Crystal record: InLiMn2O4 (Pmm2)

InLiMn2O4 was derived from NaLiMn2O4 (Pmm2; itself made from LiMnO2 by substitution) by replacing Na by In.

We optimised the atoms and lattice with plane-wave PBEsol in VASP, keeping the symmetry. We then ran rSCAN (VASP) on the result. For comparison we relaxed it with the machine-learned potential SevenNet-0.

Computing times, on virtual CPUs of a shared server
Method | k-points | One run
PBEsol (VASP) | 14×8×7 | 4.4 min on 8 CPUs
rSCAN (VASP) | 14×8×7 | 6.5 min on 16 CPUs
SevenNet-0 | n/a | under 1 s on 1 CPU
One run is the wall time to compute the 8-atom cell from scratch, at fixed geometry with those k-points, plus any analysis of its bands, orbitals and charges, which differs between methods.

The cell's proportions changed by 25% as it relaxed. The density of states is a broadened average over interpolated bands, and can be 20% or more from the value at the Fermi level itself. PBEsol often misses the gap of magnetic compounds like this one. The formation energy's elemental references include antiferromagnetic fcc Mn. The spins were started parallel, and another order may lie lower.

The crystal is orthorhombic (Pmm2). Its primitive cell in extended XYZ format, in Å:
8
Lattice="3.1811 0 0 0 4.2603 0 0 0 6.393" pbc="T T T"
Li 1.591 2.13 2.192
O 1.591 0 2.39
O 0 2.13 0.788
O 1.591 0 5.579
O 0 2.13 4.154
In 0 0 3.916
Mn 1.591 2.13 5.679
Mn 0 0 0.874

At 0 K, SevenNet-0 finds no imaginary vibration in a supercell of 32 atoms.

Property | Method and value
Formation energy (eV/atom) | PBEsol gives −1.490
Spin moment per atom (μB) | PBEsol gives 1.24, rSCAN gives 1.25
Volume per atom (Å³) | PBEsol gives 10.83, SevenNet-0 gives 11.29
Bulk modulus (GPa) | SevenNet-0 gives 119
Density of states at E_F (states/eV per atom) | PBEsol gives 0.14, rSCAN gives 0.06

It has no band gap in PBEsol, and the states at the Fermi level are mainly Mn d and O p.